Crystal record: Ba2PdAu6Si (R-3m)

The starting structure is a calculated one from the Alexandria database (agm004926807).

How was it computed?
We optimised the atoms and lattice with plane-wave r2SCAN in our DFT code, keeping the symmetry. For comparison we relaxed it with PBEsol (our DFT code) and the machine-learned potential SevenNet-l3i5.

Computing times, on virtual CPUs of a shared AMD EPYC server
Method | k-points | One run
r2SCAN (our DFT code) | 6×6×6 | 92 s on 1 CPU
r2SCAN (VASP) | 6×6×6 | not given
PBEsol (our DFT code) | 6×6×6 | 56 s on 1 CPU
r2SCAN+SOC (our DFT code) | 6×6×6 | 90 s on 2 CPUs
HSE06 (our DFT code) | 6×6×6 | 38 s on 12 CPUs
SevenNet-l3i5 | n/a | under 1 s on 1 CPU
One run is the wall time to compute the 10-atom cell from scratch, at fixed geometry with those k-points, plus any analysis of its bands, orbitals and charges, which differs between methods.

The density of states is a broadened average over interpolated bands, and can be 20% or more from the value at the Fermi level itself.

Where are the atoms?
data_Ba2PdAu6Si
_symmetry_space_group_name_H-M 'R-3m'
_symmetry_Int_Tables_number 166
_cell_length_a 6.664
_cell_length_b 6.664
_cell_length_c 18.796
_cell_angle_alpha 90
_cell_angle_beta 90
_cell_angle_gamma 120
loop_
_atom_site_label
_atom_site_fract_x
_atom_site_fract_y
_atom_site_fract_z
Si1 0 0 0.5
Pd1 0 0 0
Ba1 0 0 0.2826
Au1 0.1441 0.2883 0.1105

What does the calculation predict?
Property | r2SCAN | PBEsol | SevenNet-l3i5
Formation energy (eV/atom) | −0.578 | −0.501 | −0.550
Volume per atom (Å³) | 24.09 | 23.40 | 24.87
Bulk modulus (GPa) | n/a | 84 | 68
Density of states at E_F (states/eV per atom) | 0.39 | 0.42 | n/a
Shear modulus (GPa) | n/a | 21 | 15
Debye temperature from elasticity (K) | n/a | 162 | 137
Highest phonon at Γ (cm⁻¹) | n/a | 388 | 322

It has no band gap in r2SCAN. It has none in HSE06 either.

What is known of its stability?
At 0 K, PBEsol finds no imaginary vibration at the zone centre, though SevenNet-l3i5 finds a vibration that is very soft or unstable.